Relaxed structures: TaNb2Mo3

In TaNb2Mo3, every Ta atom was replaced by Ti, Hf or W. Each began in the structure of TaNb2Mo3, and the atoms and the lattice relaxed within its symmetry.

TaNb2Mo3 (Cmmm), relaxed in mBEEF (VASP):
{"group": "Cmmm", "cell": {"a": 3.191, "b": 4.577, "c": 13.367}, "sites": [["Mo", "2a", 0, 0, 0], ["Mo", "4k", 0, 0, 0.3344], ["Nb", "4l", 0, 0.5, 0.1671], ["Ta", "2c", 0, 0.5, 0.5]]}

TaNb2Mo3 (Cmmm), relaxed in r2SCAN+D3(BJ)+SOC (our DFT code):
{"group": "Cmmm", "cell": {"a": 3.2, "b": 4.607, "c": 13.369}, "sites": [["Mo", "2a", 0, 0, 0], ["Mo", "4k", 0, 0, 0.334], ["Nb", "4l", 0, 0.5, 0.1669], ["Ta", "2c", 0, 0.5, 0.5]]}

TaNb2Mo3 (Cmmm), relaxed in HSE06 (our DFT code):
{"group": "Cmmm", "cell": {"a": 3.202, "b": 4.649, "c": 13.299}, "sites": [["Mo", "2a", 0, 0, 0], ["Mo", "4k", 0, 0, 0.3334], ["Nb", "4l", 0, 0.5, 0.1667], ["Ta", "2c", 0, 0.5, 0.5]]}

TaNb2Mo3 (Cmmm), relaxed in HSEsol (our DFT code):
{"group": "Cmmm", "cell": {"a": 3.18, "b": 4.614, "c": 13.229}, "sites": [["Mo", "2a", 0, 0, 0], ["Mo", "4k", 0, 0, 0.3335], ["Nb", "4l", 0, 0.5, 0.1667], ["Ta", "2c", 0, 0.5, 0.5]]}

TiNb2Mo3 (Cmmm), relaxed in PBEsol (our DFT code):
{"group": "Cmmm", "cell": {"a": 3.187, "b": 4.538, "c": 13.269}, "sites": [["Mo", "2a", 0, 0, 0], ["Mo", "4k", 0, 0, 0.3379], ["Nb", "4l", 0, 0.5, 0.1694], ["Ti", "2c", 0, 0.5, 0.5]]}

TiNb2Mo3 (Cmmm), relaxed in mBEEF (VASP):
{"group": "Cmmm", "cell": {"a": 3.193, "b": 4.549, "c": 13.28}, "sites": [["Mo", "2a", 0, 0, 0], ["Mo", "4k", 0, 0, 0.337], ["Nb", "4l", 0, 0.5, 0.169], ["Ti", "2c", 0, 0.5, 0.5]]}

TiNb2Mo3 (Cmmm), relaxed in r2SCAN+D3(BJ)+SOC (our DFT code):
{"group": "Cmmm", "cell": {"a": 3.199, "b": 4.559, "c": 13.273}, "sites": [["Mo", "2a", 0, 0, 0], ["Mo", "4k", 0, 0, 0.338], ["Nb", "4l", 0, 0.5, 0.1695], ["Ti", "2c", 0, 0.5, 0.5]]}

TiNb2Mo3 (Cmmm), relaxed in HSE06 (our DFT code):
{"group": "Cmmm", "cell": {"a": 3.196, "b": 4.61, "c": 13.178}, "sites": [["Mo", "2a", 0, 0, 0], ["Mo", "4k", 0, 0, 0.3377], ["Nb", "4l", 0, 0.5, 0.1697], ["Ti", "2c", 0, 0.5, 0.5]]}

TiNb2Mo3 (Cmmm), relaxed in HSEsol (our DFT code):
{"group": "Cmmm", "cell": {"a": 3.173, "b": 4.574, "c": 13.107}, "sites": [["Mo", "2a", 0, 0, 0], ["Mo", "4k", 0, 0, 0.3381], ["Nb", "4l", 0, 0.5, 0.1699], ["Ti", "2c", 0, 0.5, 0.5]]}

HfNb2Mo3 (Cmmm), relaxed in PBEsol (our DFT code):
{"group": "Cmmm", "cell": {"a": 3.222, "b": 4.652, "c": 13.391}, "sites": [["Hf", "2c", 0, 0.5, 0.5], ["Mo", "2a", 0, 0, 0], ["Mo", "4k", 0, 0, 0.3275], ["Nb", "4l", 0, 0.5, 0.1645]]}

HfNb2Mo3 (Cmmm), relaxed in mBEEF (VASP):
{"group": "Cmmm", "cell": {"a": 3.223, "b": 4.662, "c": 13.348}, "sites": [["Hf", "2c", 0, 0.5, 0.5], ["Mo", "2a", 0, 0, 0], ["Mo", "4k", 0, 0, 0.328], ["Nb", "4l", 0, 0.5, 0.165]]}

HfNb2Mo3 (Cmmm), relaxed in r2SCAN+D3(BJ)+SOC (our DFT code):
{"group": "Cmmm", "cell": {"a": 3.236, "b": 4.683, "c": 13.372}, "sites": [["Hf", "2c", 0, 0.5, 0.5], ["Mo", "2a", 0, 0, 0], ["Mo", "4k", 0, 0, 0.3277], ["Nb", "4l", 0, 0.5, 0.1646]]}

HfNb2Mo3 (Cmmm), relaxed in HSE06 (our DFT code):
{"group": "Cmmm", "cell": {"a": 3.234, "b": 4.738, "c": 13.306}, "sites": [["Hf", "2c", 0, 0.5, 0.5], ["Mo", "2a", 0, 0, 0], ["Mo", "4k", 0, 0, 0.3262], ["Nb", "4l", 0, 0.5, 0.1648]]}

HfNb2Mo3 (Cmmm), relaxed in HSEsol (our DFT code):
{"group": "Cmmm", "cell": {"a": 3.209, "b": 4.697, "c": 13.237}, "sites": [["Hf", "2c", 0, 0.5, 0.5], ["Mo", "2a", 0, 0, 0], ["Mo", "4k", 0, 0, 0.3266], ["Nb", "4l", 0, 0.5, 0.1649]]}

WNb2Mo3 (Cmmm), relaxed in PBEsol (our DFT code):
{"group": "Cmmm", "cell": {"a": 3.174, "b": 4.507, "c": 13.444}, "sites": [["Mo", "2a", 0, 0, 0], ["Mo", "4k", 0, 0, 0.3377], ["Nb", "4l", 0, 0.5, 0.1683], ["W", "2c", 0, 0.5, 0.5]]}

WNb2Mo3 (Cmmm), relaxed in mBEEF (VASP):
{"group": "Cmmm", "cell": {"a": 3.17, "b": 4.503, "c": 13.449}, "sites": [["Mo", "2a", 0, 0, 0], ["Mo", "4k", 0, 0, 0.3386], ["Nb", "4l", 0, 0.5, 0.1687], ["W", "2c", 0, 0.5, 0.5]]}

WNb2Mo3 (Cmmm), relaxed in r2SCAN+D3(BJ)+SOC (our DFT code):
{"group": "Cmmm", "cell": {"a": 3.181, "b": 4.518, "c": 13.484}, "sites": [["Mo", "2a", 0, 0, 0], ["Mo", "4k", 0, 0, 0.338], ["Nb", "4l", 0, 0.5, 0.1684], ["W", "2c", 0, 0.5, 0.5]]}

WNb2Mo3 (Cmmm), relaxed in HSE06 (our DFT code):
{"group": "Cmmm", "cell": {"a": 3.183, "b": 4.518, "c": 13.489}, "sites": [["Mo", "2a", 0, 0, 0], ["Mo", "4k", 0, 0, 0.3384], ["Nb", "4l", 0, 0.5, 0.1686], ["W", "2c", 0, 0.5, 0.5]]}

WNb2Mo3 (Cmmm), relaxed in HSEsol (our DFT code):
{"group": "Cmmm", "cell": {"a": 3.164, "b": 4.49, "c": 13.407}, "sites": [["Mo", "2a", 0, 0, 0], ["Mo", "4k", 0, 0, 0.3383], ["Nb", "4l", 0, 0.5, 0.1685], ["W", "2c", 0, 0.5, 0.5]]}

HfNb2Mo3 (Cmmm), held on the lattice of TaNb2Mo3, relaxed in r2SCAN (our DFT code):
{"group": "Cmmm", "cell": {"a": 3.216, "b": 4.636, "c": 13.418}, "sites": [["Hf", "2c", 0, 0.5, 0.5], ["Mo", "2a", 0, 0, 0], ["Mo", "4k", 0, 0, 0.3279], ["Nb", "4l", 0, 0.5, 0.1646]]}

HfNb2Mo3 (Cmmm), held on the lattice of TaNb2Mo3, relaxed in PBEsol (our DFT code):
{"group": "Cmmm", "cell": {"a": 3.193, "b": 4.58, "c": 13.378}, "sites": [["Hf", "2c", 0, 0.5, 0.5], ["Mo", "2a", 0, 0, 0], ["Mo", "4k", 0, 0, 0.3281], ["Nb", "4l", 0, 0.5, 0.1645]]}

HfNb2Mo3 (Cmmm), held on the lattice of TaNb2Mo3, relaxed in mBEEF (VASP):
{"group": "Cmmm", "cell": {"a": 3.191, "b": 4.577, "c": 13.367}, "sites": [["Hf", "2c", 0, 0.5, 0.5], ["Mo", "2a", 0, 0, 0], ["Mo", "4k", 0, 0, 0.3286], ["Nb", "4l", 0, 0.5, 0.165]]}

HfNb2Mo3 (Cmmm), held on the lattice of TaNb2Mo3, relaxed in r2SCAN+D3(BJ)+SOC (our DFT code):
{"group": "Cmmm", "cell": {"a": 3.2, "b": 4.607, "c": 13.368}, "sites": [["Hf", "2c", 0, 0.5, 0.5], ["Mo", "2a", 0, 0, 0], ["Mo", "4k", 0, 0, 0.3283], ["Nb", "4l", 0, 0.5, 0.1647]]}

HfNb2Mo3 (Cmmm), held on the lattice of TaNb2Mo3, relaxed in HSE06 (our DFT code):
{"group": "Cmmm", "cell": {"a": 3.202, "b": 4.649, "c": 13.301}, "sites": [["Hf", "2c", 0, 0.5, 0.5], ["Mo", "2a", 0, 0, 0], ["Mo", "4k", 0, 0, 0.327], ["Nb", "4l", 0, 0.5, 0.1647]]}

HfNb2Mo3 (Cmmm), held on the lattice of TaNb2Mo3, relaxed in HSEsol (our DFT code):
{"group": "Cmmm", "cell": {"a": 3.18, "b": 4.614, "c": 13.229}, "sites": [["Hf", "2c", 0, 0.5, 0.5], ["Mo", "2a", 0, 0, 0], ["Mo", "4k", 0, 0, 0.3273], ["Nb", "4l", 0, 0.5, 0.1648]]}
